Relaxed structures: LiLa2FeO6

The amount of Lu in LiLa2FeO6 was varied, by putting it in place of one La atom in cells of 40 and 20 atoms. In each cell the atoms and the lattice relaxed.

Lu substituting for La in LiLa2FeO6 (R-3), 12.5% Lu, spin-polarized, not the ground state, relaxed in HSE06:
{"group": "R3", "cell": {"a": 10.893, "c": 13.023}, "sites": [["Fe", "3a", 0, 0, 0.5012], ["Fe", "9b", 0.1674, 0.3373, 0.833], ["La", "3a", 0, 0, 0.7496], ["La", "9b", 0.007, 0.5039, 0.7516], ["La", "9b", 0.1667, 0.3368, 0.5821], ["Li", "3a", 0, 0, 0.0038], ["Li", "9b", 0.0029, 0.5019, 0.9998], ["Lu", "3a", 0, 0, 0.2746], ["O", "9b", 0.0066, 0.7244, 0.7581], ["O", "9b", 0.0116, 0.2276, 0.7515], ["O", "9b", 0.0437, 0.1518, 0.4162], ["O", "9b", 0.0574, 0.3861, 0.9082], ["O", "9b", 0.0664, 0.8847, 0.9151], ["O", "9b", 0.1334, 0.6797, 0.9148], ["O", "9b", 0.1558, 0.1089, 0.5798], ["O", "9b", 0.1812, 0.0668, 0.0801]]}

Lu substituting for La in LiLa2FeO6 (R-3), 12.5% Lu, spin-polarized, not the ground state, relaxed in PBEsol:
{"group": "R3", "cell": {"a": 10.826, "c": 12.926}, "sites": [["Fe", "3a", 0, 0, 0.5016], ["Fe", "9b", 0.1675, 0.3373, 0.833], ["La", "3a", 0, 0, 0.7502], ["La", "9b", 0.0075, 0.5041, 0.7518], ["La", "9b", 0.1664, 0.3364, 0.5817], ["Li", "3a", 0, 0, 0.0027], ["Li", "9b", 0.0028, 0.502, 0.9999], ["Lu", "3a", 0, 0, 0.2747], ["O", "9b", 0.0048, 0.7243, 0.7576], ["O", "9b", 0.0105, 0.2281, 0.7503], ["O", "9b", 0.0447, 0.1534, 0.4159], ["O", "9b", 0.0573, 0.3875, 0.9089], ["O", "9b", 0.0664, 0.8867, 0.9153], ["O", "9b", 0.1326, 0.6786, 0.9158], ["O", "9b", 0.1575, 0.1091, 0.5807], ["O", "9b", 0.1794, 0.0674, 0.0795]]}

Lu substituting for La in LiLa2FeO6 (R-3), 12.5% Lu, spin-polarized, not the ground state, relaxed in r2SCAN:
{"group": "R3", "cell": {"a": 10.892, "c": 13.045}, "sites": [["Fe", "3a", 0, 0, 0.5009], ["Fe", "9b", 0.1675, 0.3377, 0.8331], ["La", "3a", 0, 0, 0.7503], ["La", "9b", 0.0065, 0.5035, 0.7516], ["La", "9b", 0.1663, 0.3361, 0.582], ["Li", "3a", 0, 0, 0.0035], ["Li", "9b", 0.0028, 0.5019, 0.9998], ["Lu", "3a", 0, 0, 0.2739], ["O", "9b", 0.0062, 0.7254, 0.7575], ["O", "9b", 0.0106, 0.2288, 0.7513], ["O", "9b", 0.0461, 0.1528, 0.4156], ["O", "9b", 0.0582, 0.3875, 0.9091], ["O", "9b", 0.0667, 0.8861, 0.9151], ["O", "9b", 0.1325, 0.6787, 0.9151], ["O", "9b", 0.1571, 0.1075, 0.5798], ["O", "9b", 0.1795, 0.067, 0.0805]]}

Lu substituting for La in LiLa2FeO6 (R-3), 25% Lu, spin-polarized, not the ground state, relaxed in HSE06:
20
Lattice="2.7177 4.7072 0 2.7177 -4.7072 0 0 -3.1381 -8.6217" pbc="T T T"
O 3.013 -6.156 -7.573
O 1.315 -4.238 -7.573
O 3.825 -3.727 -7.573
La 2.718 -1.569 -7.569
Fe 2.718 -4.707 -6.467
O 2.432 -3.231 -5.455
O 4.3 -0.986 -5.455
O 1.421 -0.49 -5.455
La 2.718 1.569 -5.37
Li 2.718 -1.569 -4.243
La 2.718 -4.707 -3.161
O 4.01 -2.716 -3.213
O 1.078 -2.115 -3.213
O 3.065 0.124 -3.213
Fe 2.718 1.569 -2.164
O 1.72 0.413 -1.113
O 4.218 1.283 -1.113
O 2.216 3.011 -1.113
Lu 2.718 -1.569 -0.852
Li 2.718 -4.707 -0.016

Lu substituting for La in LiLa2FeO6 (R-3), 25% Lu, spin-polarized, not the ground state, relaxed in PBEsol:
20
Lattice="2.7021 4.6802 0 2.7021 -4.6802 0 0 -3.1201 -8.5425" pbc="T T T"
O 2.99 -6.134 -7.511
O 1.299 -4.202 -7.511
O 3.818 -3.704 -7.511
La 2.702 -1.56 -7.497
Fe 2.702 -4.68 -6.407
O 2.423 -3.198 -5.391
O 4.26 -0.983 -5.391
O 1.423 -0.499 -5.391
La 2.702 1.56 -5.333
Li 2.702 -1.56 -4.213
O 3.976 -2.683 -3.187
O 1.093 -2.102 -3.187
O 3.038 0.104 -3.187
La 2.702 -4.68 -3.132
Fe 2.702 1.56 -2.142
O 1.699 0.403 -1.094
O 4.205 1.27 -1.094
O 2.202 3.007 -1.094
Lu 2.702 -1.56 -0.862
Li 2.702 -4.68 -0.02

Lu substituting for La in LiLa2FeO6 (R-3), 25% Lu, spin-polarized, not the ground state, relaxed in r2SCAN:
20
Lattice="2.7167 4.7055 0 2.7167 -4.7055 0 0 -3.137 -8.6271" pbc="T T T"
O 2.997 -6.162 -7.584
O 1.315 -4.22 -7.584
O 3.838 -3.735 -7.584
La 2.717 -1.568 -7.573
Fe 2.717 -4.705 -6.476
O 2.446 -3.221 -5.454
O 4.283 -0.977 -5.454
O 1.421 -0.508 -5.454
La 2.717 1.568 -5.383
Li 2.717 -1.568 -4.252
La 2.717 -4.705 -3.164
O 4.003 -2.695 -3.208
O 1.098 -2.119 -3.208
O 3.05 0.109 -3.208
Fe 2.717 1.568 -2.161
O 1.713 0.408 -1.106
O 4.224 1.28 -1.106
O 2.213 3.018 -1.106
Lu 2.717 -1.568 -0.871
Li 2.717 -4.705 -0.021
